Relaxed structures: NaLi3Ta2Nb2O12

Biaxial strain was applied to NaLi3Ta2Nb2O12 in the (001) plane. Positive strain is tensile. Indices refer to the conventional cell of the ordered crystal (Cm). The atoms and the rest of the lattice relaxed, so that the only stress is the imposed one.

NaLi3Ta2Nb2O12 (Cm), -1.5% biaxial strain in the (001) plane, relaxed in PBE (VASP):
{"group": "Cm", "cell": {"a": 13.267, "b": 6.775, "c": 7.772, "beta": 122.05}, "sites": [["Li", "2a", 0.1246, 0, 0.6233], ["Li", "2a", 0.3683, 0, 0.8645], ["Li", "2a", 0.3822, 0.5, 0.3843], ["Na", "2a", 0.1248, 0.5, 0.1236], ["Nb", "2a", 0.2502, 0, 0.1586], ["Nb", "2a", 0.2567, 0.5, 0.691], ["O", "2a", 0.0064, 0, 0.3296], ["O", "2a", 0.2436, 0, 0.9226], ["O", "2a", 0.2747, 0.5, 0.4798], ["O", "2a", 0.4757, 0, 0.7725], ["O", "4b", 0.125, 0.3127, 0.6248], ["O", "4b", 0.1251, 0.1828, 0.1253], ["O", "4b", 0.3738, 0.1865, 0.3528], ["O", "4b", 0.3759, 0.3134, 0.8974], ["Ta", "2a", 0.4935, 0, 0.5583], ["Ta", "2a", 0.4998, 0.5, 0.091]]}

NaLi3Ta2Nb2O12 (Cm), +1.5% biaxial strain in the (001) plane, relaxed in PBE (VASP):
{"group": "Cm", "cell": {"a": 13.671, "b": 6.981, "c": 7.714, "beta": 123.5}, "sites": [["Li", "2a", 0.1248, 0, 0.6239], ["Li", "2a", 0.369, 0, 0.8646], ["Li", "2a", 0.3823, 0.5, 0.3848], ["Na", "2a", 0.1255, 0.5, 0.1237], ["Nb", "2a", 0.2483, 0, 0.1594], ["Nb", "2a", 0.2543, 0.5, 0.6883], ["O", "2a", 0.0059, 0, 0.3294], ["O", "2a", 0.244, 0, 0.9226], ["O", "2a", 0.2709, 0.5, 0.4742], ["O", "2a", 0.4789, 0, 0.7777], ["O", "4b", 0.1249, 0.3192, 0.6252], ["O", "4b", 0.125, 0.178, 0.1252], ["O", "4b", 0.3733, 0.1815, 0.3549], ["O", "4b", 0.3764, 0.3184, 0.8951], ["Ta", "2a", 0.0015, 0, 0.0897], ["Ta", "2a", 0.4954, 0, 0.5609]]}

NaLi3Ta2Nb2O12 (Cm), +3% biaxial strain in the (001) plane, relaxed in PBE (VASP):
{"group": "Cm", "cell": {"a": 13.761, "b": 7.084, "c": 7.711, "beta": 123.58}, "sites": [["Li", "2a", 0.1176, 0, 0.62], ["Li", "2a", 0.1309, 0.5, 0.1257], ["Li", "2a", 0.3751, 0.5, 0.3743], ["Na", "2a", 0.3745, 0, 0.8733], ["Nb", "2a", 0.2466, 0, 0.1807], ["Nb", "2a", 0.2526, 0.5, 0.6648], ["O", "2a", 0.0198, 0.5, 0.8185], ["O", "2a", 0.2305, 0, 0.9341], ["O", "2a", 0.2564, 0.5, 0.4353], ["O", "2a", 0.4938, 0.5, 0.317], ["O", "4b", 0.1234, 0.1791, 0.1414], ["O", "4b", 0.1269, 0.3209, 0.6091], ["O", "4b", 0.375, 0.3245, 0.8752], ["O", "4b", 0.3751, 0.1776, 0.3754], ["Ta", "2a", 0.0038, 0.5, 0.5693], ["Ta", "2a", 0.4977, 0.5, 0.0849]]}

NaLi3Ta2Nb2O12 (Cm), +3% biaxial strain in the (001) plane, other dimensions held, relaxed in PBE (VASP):
{"group": "Cm", "cell": {"a": 13.874, "b": 7.084, "c": 7.801, "beta": 123.53}, "sites": [["Li", "2a", 0.1247, 0, 0.6233], ["Li", "2a", 0.3695, 0, 0.8642], ["Li", "2a", 0.3823, 0.5, 0.3842], ["Na", "2a", 0.1253, 0.5, 0.1236], ["Nb", "2a", 0.2483, 0, 0.162], ["Nb", "2a", 0.254, 0.5, 0.6892], ["O", "2a", 0.0055, 0, 0.3247], ["O", "2a", 0.2444, 0, 0.9275], ["O", "2a", 0.2694, 0.5, 0.4763], ["O", "2a", 0.4802, 0, 0.7759], ["O", "4b", 0.1248, 0.3223, 0.6252], ["O", "4b", 0.1249, 0.1754, 0.1251], ["O", "4b", 0.3733, 0.1784, 0.3564], ["O", "4b", 0.3766, 0.3216, 0.8939], ["Ta", "2a", 0.0015, 0, 0.0873], ["Ta", "2a", 0.4957, 0, 0.5602]]}
